PrYO2F2 (R3m)

PrYO2F2 was derived from SmYO2F2 (R3m; itself made from SmOF by substitution) by replacing Sm by Pr.

We optimised the atoms and lattice with plane-wave PBEsol, keeping the symmetry. For comparison we relaxed it with the machine-learned potential SevenNet-0.

Computing times, on virtual CPUs of a shared Intel Xeon (Granite Rapids) server
Method | k-points | One run
PBEsol | 11×11×11 | 2.2 min on 4 CPUs
HSE06 | 6×6×6 | 7.3 min on 2 CPUs
SevenNet-0 | n/a | under 1 s on 1 CPU
One run is the wall time to compute the 6-atom cell from scratch, at fixed geometry with those k-points, plus any analysis of its bands, orbitals and charges, which differs between methods.

PBEsol often misses the gap of magnetic compounds like this one. PBEsol: Without U the 4f levels lie too near the Fermi level. Bulk PrYO2F2 was computed with parallel spins. At its relaxed geometry under PBEsol, the lower of two antiparallel starts ends about 20 meV per magnetic atom higher, and no other order was tried.

The crystal is trigonal (R3m). Its primitive cell in POSCAR format:
PrYO2F2
1.0
1.9254 1.1116 6.4132
-1.9254 1.1116 6.4132
0 -2.2232 6.4132
O F Y Pr
2 2 1 1
Direct
0.125 0.125 0.125
0.8805 0.8805 0.8805
0.6265 0.6265 0.6265
0.3664 0.3664 0.3664
0.242 0.242 0.242
0.7596 0.7596 0.7596

Pr has 4 F at 2.50 to 2.56 and 4 O at 2.31 to 2.33 Å; Y has 4 F at 2.39 to 2.43 and 4 O at 2.25 to 2.29 Å.

At 0 K, SevenNet-0 finds no imaginary vibration in a supercell of 48 atoms.

Property | Method and value
Formation energy (eV/atom) | PBEsol gives −3.824, SevenNet-0 gives −3.798
Spin moment per atom (μB) | PBEsol gives 0.33
Volume per atom (Å³) | PBEsol gives 13.73, SevenNet-0 gives 14.59
Bulk modulus (GPa) | SevenNet-0 gives 117

It has no band gap in PBEsol. r2SCAN in a DFT program has no result, as its electronic state failed the program's own checks.